Relaxed structures: HgZn4S3Se2

In HgZn4S3Se2, every Zn atom was replaced by Be, Mg or Cd. Each began in the structure of HgZn4S3Se2, and the atoms and the lattice relaxed within its symmetry.

HgZn4S3Se2 (Imm2), relaxed in r2SCAN (VASP):
{"group": "Imm2", "cell": {"a": 3.95, "b": 3.95, "c": 28.223}, "sites": [["Hg", "2a", 0, 0, 0.4022], ["S", "2b", 0, 0.5, 0.0502], ["S", "2b", 0, 0.5, 0.4596], ["S", "2b", 0, 0.5, 0.8447], ["Se", "2b", 0, 0.5, 0.2486], ["Se", "2b", 0, 0.5, 0.6468], ["Zn", "2a", 0, 0, 0.0046], ["Zn", "2a", 0, 0, 0.1977], ["Zn", "2a", 0, 0, 0.5959], ["Zn", "2a", 0, 0, 0.7997]]}

HgBe4S3Se2 (Imm2), relaxed in PBEsol (VASP):
{"group": "Imm2", "cell": {"a": 3.604, "b": 3.604, "c": 26.469}, "sites": [["Be", "2a", 0, 0, 0.0105], ["Be", "2a", 0, 0, 0.1957], ["Be", "2a", 0, 0, 0.598], ["Be", "2a", 0, 0, 0.7937], ["Hg", "2a", 0, 0, 0.4021], ["S", "2b", 0, 0.5, 0.0545], ["S", "2b", 0, 0.5, 0.4686], ["S", "2b", 0, 0.5, 0.8354], ["Se", "2b", 0, 0.5, 0.2444], ["Se", "2b", 0, 0.5, 0.647]]}

HgMg4S3Se2 (Imm2), relaxed in PBEsol (VASP):
{"group": "Imm2", "cell": {"a": 4.127, "b": 4.128, "c": 28.742}, "sites": [["Hg", "2a", 0, 0, 0.5975], ["Mg", "2a", 0, 0, 0.1956], ["Mg", "2a", 0, 0, 0.4062], ["Mg", "2a", 0, 0, 0.8009], ["Mg", "2a", 0, 0, 0.9998], ["S", "2b", 0, 0.5, 0.0456], ["S", "2b", 0, 0.5, 0.4531], ["S", "2b", 0, 0.5, 0.6495], ["Se", "2b", 0, 0.5, 0.2482], ["Se", "2b", 0, 0.5, 0.8536]]}

HgCd4S3Se2 (Imm2), relaxed in r2SCAN (VASP):
{"group": "Imm2", "cell": {"a": 4.248, "b": 4.248, "c": 29.853}, "sites": [["Cd", "2a", 0, 0, 0.0016], ["Cd", "2a", 0, 0, 0.1944], ["Cd", "2a", 0, 0, 0.4059], ["Cd", "2a", 0, 0, 0.8002], ["Hg", "2a", 0, 0, 0.5979], ["S", "2b", 0, 0.5, 0.049], ["S", "2b", 0, 0.5, 0.4538], ["S", "2b", 0, 0.5, 0.6468], ["Se", "2b", 0, 0.5, 0.2473], ["Se", "2b", 0, 0.5, 0.8531]]}

HgCd4S3Se2 (Imm2), relaxed in PBEsol (VASP):
{"group": "Imm2", "cell": {"a": 4.212, "b": 4.213, "c": 29.623}, "sites": [["Cd", "2b", 0, 0.5, 0.1998], ["Cd", "2b", 0, 0.5, 0.594], ["Cd", "2b", 0, 0.5, 0.8056], ["Cd", "2b", 0, 0.5, 0.9984], ["Hg", "2b", 0, 0.5, 0.4021], ["S", "2a", 0, 0, 0.0462], ["S", "2a", 0, 0, 0.4509], ["S", "2a", 0, 0, 0.8533], ["Se", "2a", 0, 0, 0.2527], ["Se", "2a", 0, 0, 0.6469]]}

HgCd4S3Se2 (Imm2), held on the lattice of HgZn4S3Se2, relaxed in r2SCAN (VASP):
{"group": "Imm2", "cell": {"a": 3.95, "b": 3.951, "c": 28.22}, "sites": [["Cd", "2b", 0, 0.5, 0.1998], ["Cd", "2b", 0, 0.5, 0.5938], ["Cd", "2b", 0, 0.5, 0.8057], ["Cd", "2b", 0, 0.5, 0.9986], ["Hg", "2b", 0, 0.5, 0.4022], ["S", "2a", 0, 0, 0.0462], ["S", "2a", 0, 0, 0.4511], ["S", "2a", 0, 0, 0.8531], ["Se", "2a", 0, 0, 0.2527], ["Se", "2a", 0, 0, 0.6469]]}

HgCd4S3Se2 (Imm2), held on the lattice of HgZn4S3Se2, relaxed in PBEsol (VASP):
{"group": "Imm2", "cell": {"a": 3.93, "b": 3.931, "c": 28.022}, "sites": [["Cd", "2b", 0, 0.5, 0.1997], ["Cd", "2b", 0, 0.5, 0.5937], ["Cd", "2b", 0, 0.5, 0.8057], ["Cd", "2b", 0, 0.5, 0.9986], ["Hg", "2b", 0, 0.5, 0.4022], ["S", "2a", 0, 0, 0.0462], ["S", "2a", 0, 0, 0.4512], ["S", "2a", 0, 0, 0.8531], ["Se", "2a", 0, 0, 0.2527], ["Se", "2a", 0, 0, 0.6468]]}
